Trigonal RbHgGaF6 from first principles

The starting structure is a calculated one from the Alexandria database (agm005071464).

How was it computed?
HSE06: hybrid DFT (our DFT code), gave the structure
r2SCAN: meta-GGA DFT (our DFT code), relaxed for itself
HISS+SOC: hybrid DFT (our DFT code), relaxed for itself
SevenNet-0: machine-learned potential, relaxed for itself

Computing times, on virtual CPUs of a shared AMD EPYC server
Method | k-points | One run
HSE06 (our DFT code) | 5×5×4 | 1.7 min on 2 CPUs
r2SCAN (our DFT code) | 5×5×4 | 67 s on 1 CPU
SCAN (VASP) | 5×5×4 | not given
HISS+SOC (our DFT code) | 3×3×3 | 5.5 min on 2 CPUs
HSE06+BSE (VASP) | 5×5×4 | not given
SevenNet-0 | n/a | under 1 s on 1 CPU
One run is the wall time to compute the 9-atom cell from scratch, at fixed geometry with those k-points, plus any analysis of its bands, orbitals and charges, which differs between methods. Semilocal runs correct the energies, forces and stresses of HISS+SOC (our DFT code) for a coarse k-mesh, and a single run's time leaves them out. The time of a method with +BSE in its name includes its semilocal bands and screening, but not the run whose gap it borrows.

HISS is a doubly range-separated hybrid on PBE, with exact exchange only at middle range.

Where are the atoms?
The crystal is trigonal (P312). Its primitive cell in extended XYZ format, in Å:
9
Lattice="5.7404 0 0 -2.8702 4.9713 0 0 0 5.8713" pbc="T T T"
F 2.167 0.256 4.019
F 4.435 1.749 4.019
F 2.009 2.966 4.019
F 3.732 2.966 1.853
F 3.573 0.256 1.853
F 1.306 1.749 1.853
Ga 2.87 1.657 2.936
Rb 0 0 0
Hg 0 3.314 2.936

Rb has 6 F at 2.86 Å; Ga has 6 F at 1.91 Å; Hg has 6 F at 2.31 Å.

What is known of its stability?
At 0 K, HSE06 finds no imaginary vibration at the zone centre.

What does the calculation predict?
Property | HSE06 | r2SCAN | HISS+SOC | SevenNet-0
Band gap (eV) | 5.17 | 3.78 | 6.02 | n/a
Formation energy (eV/atom) | −2.431 | −2.526 | n/a | −2.291
Volume per atom (Å³) | 18.62 | 18.21 | 18.34 | 19.06
Bulk modulus (GPa) | n/a | n/a | 31 | 25
Harmonic-mean electron mass (m_e) | n/a | 0.773 | 0.740 | n/a
Shear modulus (GPa) | n/a | n/a | 11 | 10
Debye temperature from elasticity (K) | n/a | n/a | 196 | 182

In HSE06 the gap is nearly direct. Excitons were added by the Bethe-Salpeter equation (HSE06+BSE, in VASP), on PBEsol bands moved rigidly to the gap of HSE06. In tests, such excitons' binding energies lay up to 35% above those of published calculations. The ions are held still. In a polar crystal their screening weakens the real binding, at times severalfold if it is well under 1 eV. The equation's k-mesh and limited bands can put its refractive index 5% off, or 10% near the absorption edge. HSE06's gap is often 1 to 3 eV too narrow in a wide-gap crystal, and about 1 eV in a thin film, which puts the excitons too low by as much, and an index up to 15% too high. In HSE06+BSE, the lowest direct exciton's binding energy is 2.11 eV, the lowest bright exciton's energy is 3.06 eV and the mean refractive index at 589 nm is 1.56. The binding energy counts from the smallest direct gap, and that exciton is bright.